Relaxed structures: Ca6Pb2NF

In Ca6Pb2NF, a fraction x of the Pb atoms was replaced by Sn. Every composition used one cell of 10 atoms with 2 of these sites, and the atoms and the lattice relaxed.

Ca6Pb2NF (Fm-3m), relaxed in PBEsol (our DFT code):
{"group": "Fm-3m", "cell": {"a": 9.754}, "sites": [["Ca", "24e", 0, 0, 0.2408], ["F", "4b", 0, 0, 0.5], ["N", "4a", 0, 0, 0], ["Pb", "8c", 0.25, 0.25, 0.25]]}

Ca6Pb2NF (Fm-3m), relaxed in r2SCAN (our DFT code):
{"group": "Fm-3m", "cell": {"a": 9.828}, "sites": [["Ca", "24e", 0, 0, 0.2406], ["F", "4b", 0, 0, 0.5], ["N", "4a", 0, 0, 0], ["Pb", "8c", 0.25, 0.25, 0.25]]}

Ca6Pb2NF (Fm-3m), relaxed in mBEEF (VASP):
{"group": "Fm-3m", "cell": {"a": 9.944}, "sites": [["Ca", "24e", 0, 0, 0.2409], ["F", "4b", 0, 0, 0.5], ["N", "4a", 0, 0, 0], ["Pb", "8c", 0.25, 0.25, 0.25]]}

Ca6Pb2NF (Fm-3m), relaxed in B3PW91 (VASP):
{"group": "Fm-3m", "cell": {"a": 9.881}, "sites": [["Ca", "24e", 0, 0, 0.24], ["F", "4b", 0, 0, 0.5], ["N", "4a", 0, 0, 0], ["Pb", "8c", 0.25, 0.25, 0.25]]}

Ca6Pb2NF (Fm-3m), relaxed in LDA (SIESTA):
{"group": "Fm-3m", "cell": {"a": 9.609}, "sites": [["Ca", "24e", 0, 0, 0.2419], ["F", "4b", 0, 0, 0.5], ["N", "4a", 0, 0, 0], ["Pb", "8c", 0.25, 0.25, 0.25]]}

Ca6SnPbNF (F-43m), relaxed in PBEsol (our DFT code):
{"group": "F-43m", "cell": {"a": 9.724}, "sites": [["Ca", "24f", 0, 0, 0.241], ["F", "4b", 0, 0, 0.5], ["N", "4a", 0, 0, 0], ["Pb", "4c", 0.25, 0.25, 0.25], ["Sn", "4d", 0.25, 0.25, 0.75]]}

Ca6SnPbNF (F-43m), relaxed in mBEEF (VASP):
{"group": "F-43m", "cell": {"a": 9.909}, "sites": [["Ca", "24f", 0, 0, 0.2413], ["F", "4b", 0, 0, 0.5], ["N", "4a", 0, 0, 0], ["Pb", "4c", 0.25, 0.25, 0.25], ["Sn", "4d", 0.25, 0.25, 0.75]]}

Ca6SnPbNF (F-43m), relaxed in B3PW91 (VASP):
{"group": "F-43m", "cell": {"a": 9.853}, "sites": [["Ca", "24f", 0, 0, 0.2402], ["F", "4b", 0, 0, 0.5], ["N", "4a", 0, 0, 0], ["Pb", "4c", 0.25, 0.25, 0.25], ["Sn", "4d", 0.25, 0.25, 0.75]]}

Ca6SnPbNF (F-43m), relaxed in LDA (SIESTA):
{"group": "F-43m", "cell": {"a": 9.583}, "sites": [["Ca", "24f", 0, 0, 0.2421], ["F", "4b", 0, 0, 0.5], ["N", "4a", 0, 0, 0], ["Pb", "4c", 0.25, 0.25, 0.25], ["Sn", "4d", 0.25, 0.25, 0.75]]}

Ca6Sn2NF (Fm-3m), relaxed in mBEEF (VASP):
{"group": "Fm-3m", "cell": {"a": 9.879}, "sites": [["Ca", "24e", 0, 0, 0.2417], ["F", "4b", 0, 0, 0.5], ["N", "4a", 0, 0, 0], ["Sn", "8c", 0.25, 0.25, 0.25]]}

Ca6Sn2NF (Fm-3m), relaxed in B3PW91 (VASP):
{"group": "Fm-3m", "cell": {"a": 9.825}, "sites": [["Ca", "24e", 0, 0, 0.2405], ["F", "4b", 0, 0, 0.5], ["N", "4a", 0, 0, 0], ["Sn", "8c", 0.25, 0.25, 0.25]]}
